Relaxed structures from a DFT study of Be on Al's site in AlAs (F-43m)

They can include metastable forms and reference structures, such as a clean host or a free molecule. Learned potentials proposed many of the starting structures, and made any amorphous part.

A periodic cell (Al26As27Be, charge -1), relaxed in r2SCAN:
54
Lattice="-8.5181 0 8.5181 0 8.5181 8.5181 -8.5181 8.5181 0" pbc="T T T"
Al -5.681 2.846 2.837
As -4.259 4.269 4.259
As -7.102 7.105 4.252
As -9.942 9.943 4.255
Al -2.836 2.846 5.68
Al -5.682 5.689 5.68
Al -8.52 8.52 5.673
As -7.097 4.26 7.097
As -9.939 7.1 7.097
As -4.254 7.103 7.102
As -12.779 9.943 7.094
As -7.098 9.941 7.099
As -9.937 12.79 7.1
Al -8.517 5.674 8.518
Al -11.362 8.52 8.516
Al -5.673 8.519 8.521
Al -14.231 11.322 8.537
Al -8.518 11.365 8.518
Al -11.329 14.227 8.546
Be -8.513 17.01 8.522
As -15.708 9.859 9.845
As -9.938 4.261 9.939
As -12.782 7.104 9.934
As -7.096 7.099 9.94
As -9.937 9.941 9.938
As -4.256 9.942 9.942
As -12.78 12.773 9.93
As -7.101 12.79 9.936
As -9.866 15.699 9.863
Al -14.233 8.547 11.32
Al -17.015 11.323 11.323
Al -8.548 14.227 11.329
Al -11.329 17.014 11.329
Al -11.355 5.688 11.356
Al -8.515 8.52 11.364
Al -11.363 11.359 11.365
Al -14.191 14.188 11.362
As -9.934 7.103 12.784
As -12.776 9.927 12.779
As -7.094 9.943 12.781
As -15.623 12.774 12.774
As -9.928 12.772 12.783
As -12.777 15.622 12.778
Al -11.319 8.545 14.236
Al -8.537 11.32 14.235
Al -14.189 11.36 14.191
Al -17.007 14.227 14.226
Al -11.36 14.187 14.193
Al -14.224 17.015 14.226
As -12.771 12.773 15.626
As -9.844 9.854 15.713
As -15.688 15.699 15.689
Al -11.321 11.321 17.018
Al -14.224 14.227 17.008

A periodic cell (Al63As64Be, charge -1), relaxed in r2SCAN:
128
Lattice="-11.3574 0 11.3574 0 11.3574 11.3574 -11.3574 11.3574 0" pbc="T T T"
As -9.941 9.94 4.247
As -12.779 12.777 4.25
As -4.259 4.262 4.258
As -7.1 7.103 4.258
Al -5.679 5.682 5.678
Al -8.526 8.526 5.672
Al -11.359 11.357 5.666
Al -14.192 14.192 5.672
As -7.099 4.262 7.099
As -9.939 7.098 7.097
As -4.258 7.103 7.099
As -12.778 9.938 7.096
As -7.098 9.939 7.097
As -15.619 12.778 7.096
As -9.939 12.777 7.095
As -12.777 15.62 7.096
Al -8.525 5.673 8.525
Al -11.36 8.516 8.517
Al -5.673 8.526 8.525
Al -14.199 11.356 8.516
Al -8.517 11.359 8.516
Al -17.042 14.192 8.523
Al -11.356 14.199 8.516
Al -14.191 17.044 8.524
As -9.938 4.25 9.938
As -12.777 7.095 9.938
As -7.097 7.098 9.939
As -15.619 9.938 9.937
As -9.938 9.938 9.937
As -4.249 9.94 9.94
As -18.464 12.777 9.936
As -12.778 12.779 9.937
As -7.096 12.777 9.939
As -15.618 15.62 9.938
As -9.938 15.619 9.938
As -12.776 18.466 9.939
Al -11.357 5.665 11.357
Al -14.198 8.516 11.355
Al -8.517 8.516 11.36
Al -17.048 11.357 11.356
Al -11.357 11.357 11.357
Al -5.667 11.356 11.359
Al -19.918 14.152 11.38
Al -14.199 14.198 11.359
Al -8.516 14.198 11.356
Al -17.038 17.035 11.366
Al -11.358 17.047 11.357
Al -14.156 19.915 11.383
Be -11.356 22.702 11.359
As -21.383 12.693 12.689
As -12.697 21.379 12.696
As -12.776 4.25 12.777
As -15.618 7.098 12.776
As -9.938 7.095 12.777
As -18.467 9.94 12.774
As -12.777 9.938 12.778
As -7.096 9.938 12.778
As -15.619 12.778 12.776
As -9.937 12.779 12.778
As -4.251 12.777 12.778
As -18.469 15.603 12.769
As -12.777 15.619 12.777
As -7.097 15.62 12.777
As -15.606 18.466 12.772
As -9.94 18.467 12.776
Al -14.19 5.673 14.19
Al -17.043 8.526 14.189
Al -11.355 8.516 14.198
Al -19.92 11.383 14.152
Al -14.198 11.36 14.199
Al -8.516 11.355 14.199
Al -22.692 14.152 14.154
Al -17.045 14.196 14.198
Al -11.359 14.198 14.199
Al -5.673 14.192 14.192
Al -19.875 17.026 14.197
Al -14.199 17.041 14.199
Al -8.524 17.044 14.191
Al -17.03 19.872 14.199
Al -11.384 19.916 14.155
Al -14.157 22.689 14.157
As -12.776 7.098 15.618
As -15.618 9.939 15.618
As -9.937 9.938 15.62
As -18.469 12.768 15.603
As -12.776 12.777 15.62
As -7.096 12.777 15.618
As -21.303 15.603 15.603
As -15.616 15.613 15.617
As -9.938 15.619 15.618
As -18.456 18.454 15.616
As -12.772 18.466 15.606
As -15.606 21.3 15.606
Al -14.189 8.525 17.043
Al -17.036 11.366 17.036
Al -11.356 11.357 17.049
Al -19.875 14.196 17.028
Al -14.197 14.195 17.046
Al -8.523 14.192 17.042
Al -22.706 17.035 17.035
Al -17.036 17.032 17.037
Al -11.366 17.035 17.038
Al -19.874 19.872 17.043
Al -14.198 19.872 17.03
Al -17.036 22.705 17.036
As -12.775 9.94 18.467
As -15.603 12.768 18.47
As -9.936 12.777 18.465
As -18.456 15.614 18.456
As -12.768 15.603 18.47
As -21.301 18.467 18.467
As -15.616 18.453 18.456
As -18.467 21.3 18.467
Al -14.151 11.382 19.921
Al -17.027 14.195 19.875
Al -11.38 14.151 19.92
Al -19.873 17.041 19.874
Al -14.197 17.025 19.875
Al -22.689 19.915 19.917
Al -17.042 19.872 19.874
Al -19.915 22.69 19.916
As -15.603 15.603 21.304
As -18.466 18.466 21.301
As -12.688 12.691 21.385
As -21.376 21.378 21.376
Al -14.153 14.151 22.693
Al -17.035 17.035 22.706
Al -19.916 19.915 22.689

A periodic cell (Al26As27Be, charge -1), relaxed in HSE06:
54
Lattice="-8.5181 0 8.5181 0 8.5181 8.5181 -8.5181 8.5181 0" pbc="T T T"
As -7.098 7.103 4.244
As -9.939 9.946 4.249
As -4.259 4.27 4.258
Al -5.683 5.689 5.682
Al -8.517 8.518 5.668
Al -11.355 11.36 5.681
As -7.095 4.253 7.095
As -9.938 7.099 7.097
As -4.245 7.103 7.097
As -12.786 9.945 7.097
As -7.096 9.943 7.096
As -9.938 12.793 7.097
Al -8.518 5.666 8.519
Al -11.367 8.518 8.518
Al -5.668 8.518 8.518
Al -14.234 11.322 8.547
Al -8.518 11.368 8.519
Be -8.514 17.004 8.523
Al -11.326 14.229 8.55
As -15.712 9.855 9.839
As -9.941 4.253 9.941
As -12.791 7.103 9.938
As -7.096 7.099 9.94
As -9.939 9.943 9.94
As -4.25 9.946 9.939
As -12.778 12.776 9.928
As -7.097 12.795 9.938
As -9.868 15.703 9.864
Al -14.237 8.557 11.317
Al -17.006 11.321 11.318
Al -8.552 14.23 11.325
Al -11.329 17.012 11.329
Al -11.353 5.69 11.354
Al -8.517 8.518 11.369
Al -11.366 11.361 11.369
Al -5.683 11.359 11.355
Al -14.191 14.184 11.364
As -9.938 7.103 12.793
As -12.776 9.922 12.778
As -7.097 9.945 12.789
As -15.628 12.775 12.777
As -9.925 12.775 12.78
As -12.775 15.621 12.777
Al -11.315 8.556 14.24
Al -8.548 11.319 14.238
Al -14.185 11.361 14.188
Al -17.002 14.23 14.229
Al -11.362 14.183 14.192
Al -14.223 17.011 14.225
As -12.774 12.774 15.63
As -9.836 9.848 15.718
As -15.689 15.705 15.689
Al -11.316 11.318 17.007
Al -14.228 14.231 17.002

A periodic cell (Al26As27Be, net moment 1 μB), relaxed in HSE06:
54
Lattice="-8.5181 0 8.5181 0 8.5181 8.5181 -8.5181 8.5181 0" pbc="T T T"
Al -5.684 2.856 2.834
As -7.105 7.104 4.248
As -9.94 9.942 4.25
As -4.262 4.266 4.257
Al -2.839 2.855 5.677
Al -5.684 5.698 5.675
Al -8.52 8.528 5.671
As -7.1 4.259 7.093
As -9.942 7.102 7.094
As -4.257 7.101 7.097
As -12.785 9.943 7.095
As -7.099 9.943 7.094
As -9.939 12.787 7.097
Al -5.718 2.819 8.537
Al -8.52 5.685 8.514
Be -17.03 8.517 8.521
Al -11.364 8.528 8.516
Al -5.677 8.526 8.515
Al -8.52 11.369 8.515
Al -11.332 14.236 8.539
As -15.714 9.847 9.838
As -9.94 4.26 9.936
As -12.787 7.104 9.931
As -7.101 7.101 9.937
As -9.942 9.944 9.937
As -4.258 9.941 9.935
As -12.783 12.775 9.928
As -7.104 12.788 9.933
As -9.861 15.698 9.854
Al -8.497 2.819 11.317
Al -2.811 8.512 11.323
Al -14.234 8.556 11.32
Al -8.548 14.234 11.328
Al -11.361 5.697 11.352
Al -5.678 5.683 11.357
Al -8.522 8.528 11.36
Al -11.368 11.367 11.363
As -9.938 7.1 12.779
As -12.778 9.927 12.776
As -7.1 9.943 12.779
As -15.626 12.777 12.771
As -9.934 12.773 12.779
As -12.78 15.624 12.774
Al -5.712 8.514 14.225
Al -11.323 8.552 14.23
Al -8.545 11.334 14.233
Al -14.192 11.368 14.186
Al -17.014 14.236 14.223
Al -11.363 14.2 14.191
As -12.774 12.774 15.619
As -9.844 9.843 15.713
As -15.697 15.698 15.694
Al -11.322 11.336 17.012
Al -14.226 14.233 17.009

A periodic cell (Al26As27Be, charge -1), relaxed in DD-RSH-CAM:
54
Lattice="-8.5181 0 8.5181 0 8.5181 8.5181 -8.5181 8.5181 0" pbc="T T T"
As -7.098 7.103 4.243
As -9.939 9.947 4.249
As -4.259 4.27 4.258
Al -5.683 5.689 5.681
Al -8.517 8.518 5.668
Al -11.355 11.36 5.681
As -7.095 4.253 7.095
As -9.938 7.099 7.097
As -4.245 7.103 7.097
As -12.786 9.945 7.097
As -7.096 9.943 7.096
As -9.938 12.794 7.097
Al -8.518 5.666 8.519
Al -11.367 8.518 8.518
Al -5.668 8.518 8.518
Al -14.234 11.322 8.547
Al -8.517 11.368 8.519
Be -8.514 17.003 8.524
Al -11.326 14.229 8.55
As -15.713 9.855 9.838
As -9.941 4.253 9.941
As -12.792 7.104 9.939
As -7.096 7.099 9.94
As -9.939 9.943 9.94
As -4.25 9.947 9.939
As -12.778 12.776 9.928
As -7.097 12.795 9.938
As -9.868 15.704 9.864
Al -14.237 8.557 11.317
Al -17.006 11.321 11.319
Al -8.553 14.23 11.325
Al -11.33 17.012 11.33
Al -11.353 5.69 11.354
Al -8.517 8.518 11.369
Al -11.366 11.361 11.369
Al -5.683 11.359 11.355
Al -14.191 14.183 11.364
As -9.938 7.104 12.793
As -12.776 9.921 12.778
As -7.097 9.945 12.789
As -15.628 12.775 12.776
As -9.925 12.775 12.78
As -12.775 15.621 12.777
Al -11.315 8.556 14.24
Al -8.548 11.319 14.238
Al -14.185 11.361 14.188
Al -17.002 14.23 14.229
Al -11.362 14.182 14.192
Al -14.223 17.011 14.225
As -12.774 12.774 15.63
As -9.836 9.848 15.719
As -15.689 15.705 15.689
Al -11.316 11.318 17.007
Al -14.227 14.23 17.002

A periodic cell (Al26As27Be, net moment 1 μB), relaxed in DD-RSH-CAM:
54
Lattice="-8.5181 0 8.5181 0 8.5181 8.5181 -8.5181 8.5181 0" pbc="T T T"
Al -5.684 2.856 2.834
As -7.105 7.104 4.247
As -9.94 9.942 4.25
As -4.262 4.266 4.257
Al -2.839 2.855 5.677
Al -5.684 5.698 5.675
Al -8.52 8.528 5.671
As -7.1 4.259 7.093
As -9.942 7.103 7.094
As -4.257 7.101 7.097
As -12.785 9.943 7.095
As -7.099 9.943 7.094
As -9.939 12.787 7.097
Al -5.718 2.819 8.537
Al -8.52 5.685 8.514
Be -17.03 8.516 8.521
Al -11.364 8.528 8.516
Al -5.677 8.526 8.515
Al -8.52 11.369 8.515
Al -11.332 14.236 8.539
As -15.715 9.848 9.838
As -9.941 4.261 9.936
As -12.787 7.104 9.931
As -7.101 7.101 9.937
As -9.942 9.944 9.937
As -4.258 9.941 9.935
As -12.783 12.775 9.928
As -7.104 12.788 9.933
As -9.862 15.698 9.854
Al -8.497 2.819 11.317
Al -2.811 8.512 11.324
Al -14.234 8.556 11.32
Al -8.549 14.234 11.328
Al -11.361 5.697 11.352
Al -5.678 5.683 11.357
Al -8.521 8.528 11.36
Al -11.368 11.367 11.363
As -9.938 7.101 12.779
As -12.778 9.927 12.777
As -7.1 9.943 12.779
As -15.626 12.777 12.771
As -9.934 12.773 12.78
As -12.78 15.625 12.774
Al -5.712 8.514 14.225
Al -11.323 8.552 14.231
Al -8.545 11.334 14.233
Al -14.192 11.368 14.186
Al -17.014 14.236 14.223
Al -11.363 14.2 14.191
As -12.774 12.774 15.619
As -9.844 9.843 15.714
As -15.697 15.697 15.694
Al -11.322 11.335 17.012
Al -14.225 14.233 17.008
